Relaxed structures: TiVO4

Films of TiVO4 with (100) faces were cut to different thicknesses. Each has the bulk's composition, and bare surfaces. Indices refer to the conventional cell of the ordered crystal (Cmmm). On the tetragonal axes of the simpler crystal in which Ti and V aren't told apart, (100) is of the type {110}. The in-plane lattice was held at the bulk's, and all atoms relaxed.

TiVO4 (Cmmm), spin-polarized, relaxed in PBE (GPAW):
{"group": "Cmmm", "cell": {"a": 6.528, "b": 6.587, "c": 2.912}, "sites": [["O", "4g", 0.198, 0, 0], ["O", "4j", 0, 0.3069, 0.5], ["Ti", "2d", 0, 0, 0.5], ["V", "2b", 0, 0.5, 0]]}
